Relaxed structures: WNi3Zn2

Films of WNi3Zn2 with (101) faces were cut to different thicknesses. Each has the bulk's composition, and bare surfaces. Indices refer to the conventional cell of the ordered crystal (P4/mmm). On the tetragonal axes of the simpler crystal in which Zn and W aren't told apart, (101) is of the type {301}. The in-plane lattice was held at the bulk's, and all atoms relaxed.

The (101) surface of WNi3Zn2 (P4/mmm), 5.1 Å film, relaxed in r2SCAN:
12
Lattice="10.5197 0 0 0 2.6688 0 0 0 17.3197" pbc="T T F"
Ni 1.135 1.334 6.452
Zn 6.625 0 6.622
W 9.77 0 7.437
Ni 4.907 1.334 7.641
Zn 2.782 0 7.732
Ni 7.711 1.334 8.333
Ni 0.798 1.334 8.986
Zn 5.728 0 9.588
Ni 3.603 1.334 9.679
W 9.26 0 9.882
Zn 1.885 0 10.697
Ni 7.375 1.334 10.868

The (101) surface of WNi3Zn2 (P4/mmm), 5.1 Å film, relaxed in PBEsol:
12
Lattice="10.5267 0 0 0 2.6566 0 0 0 17.3197" pbc="T T F"
Ni 1.116 1.328 6.446
Zn 6.669 0 6.647
W 9.753 0 7.429
Zn 2.8 0 7.697
Ni 4.936 1.328 7.661
Ni 7.721 1.328 8.378
Ni 0.794 1.328 8.942
Zn 5.716 0 9.623
Ni 3.579 1.328 9.658
W 9.289 0 9.891
Zn 1.846 0 10.672
Ni 7.399 1.328 10.873

The (101) surface of WNi3Zn2 (P4/mmm), 7.7 Å film, relaxed in r2SCAN:
18
Lattice="10.5197 0 0 0 2.6688 0 0 0 19.8902" pbc="T T F"
Zn 6.496 0 6.514
Ni 1.274 1.334 6.579
W 9.885 0 7.446
Ni 4.709 1.334 7.467
Zn 2.748 0 8.083
Ni 7.771 1.334 8.142
Ni 0.742 1.334 9.092
Zn 5.842 0 9.156
W 9.18 0 9.945
Ni 3.92 1.334 9.945
Zn 1.998 0 10.735
Ni 7.098 1.334 10.798
Ni 0.069 1.334 11.748
Zn 5.092 0 11.807
W 8.474 0 12.444
Ni 3.131 1.334 12.424
Ni 6.565 1.334 13.311
Zn 1.344 0 13.376

The (101) surface of WNi3Zn2 (P4/mmm), 7.7 Å film, relaxed in PBEsol:
18
Lattice="10.5267 0 0 0 2.6566 0 0 0 19.8902" pbc="T T F"
Zn 6.501 0 6.538
Ni 1.264 1.328 6.593
W 9.876 0 7.445
Ni 4.706 1.328 7.484
Zn 2.742 0 8.089
Ni 7.777 1.328 8.164
Ni 0.729 1.328 9.086
Zn 5.849 0 9.169
W 9.186 0 9.945
Ni 3.923 1.328 9.945
Zn 1.996 0 10.721
Ni 7.116 1.328 10.804
Ni 0.068 1.328 11.726
Zn 5.103 0 11.801
W 8.496 0 12.445
Ni 3.139 1.328 12.407
Ni 6.581 1.328 13.297
Zn 1.344 0 13.353

The (101) surface of WNi3Zn2 (P4/mmm), 10.3 Å film, relaxed in r2SCAN:
24
Lattice="10.5197 0 0 0 2.6688 0 0 0 22.4608" pbc="T T F"
Zn 6.502 0 6.491
Ni 1.296 1.334 6.604
Ni 4.709 1.334 7.443
W 9.886 0 7.464
Zn 2.75 0 8.08
Ni 7.764 1.334 8.122
Zn 5.868 0 9.118
Ni 0.781 1.334 9.112
W 9.176 0 9.917
Ni 3.917 1.334 9.898
Zn 2.056 0 10.806
Ni 7.094 1.334 10.799
Zn 5.114 0 11.655
Ni 0.076 1.334 11.662
W 8.513 0 12.544
Ni 3.253 1.334 12.563
Zn 1.302 0 13.343
Ni 6.389 1.334 13.349
Ni 9.925 1.334 14.339
Zn 4.42 0 14.381
W 7.804 0 14.997
Ni 2.461 1.334 15.018
Ni 5.873 1.334 15.857
Zn 0.668 0 15.97

The (101) surface of WNi3Zn2 (P4/mmm), 10.3 Å film, relaxed in PBEsol:
24
Lattice="10.5267 0 0 0 2.6566 0 0 0 22.4608" pbc="T T F"
Zn 6.5 0 6.521
Ni 1.288 1.328 6.621
W 9.883 0 7.464
Ni 4.695 1.328 7.462
Zn 2.736 0 8.099
Ni 7.776 1.328 8.145
Zn 5.868 0 9.132
Ni 0.757 1.328 9.117
W 9.176 0 9.927
Ni 3.916 1.328 9.908
Zn 2.05 0 10.802
Ni 7.106 1.328 10.805
Zn 5.125 0 11.659
Ni 0.069 1.328 11.656
W 8.525 0 12.534
Ni 3.258 1.328 12.553
Zn 1.306 0 13.329
Ni 6.418 1.328 13.344
Ni 9.925 1.328 14.316
Zn 4.438 0 14.361
W 7.818 0 14.997
Ni 2.48 1.328 14.999
Ni 5.887 1.328 15.84
Zn 0.675 0 15.939
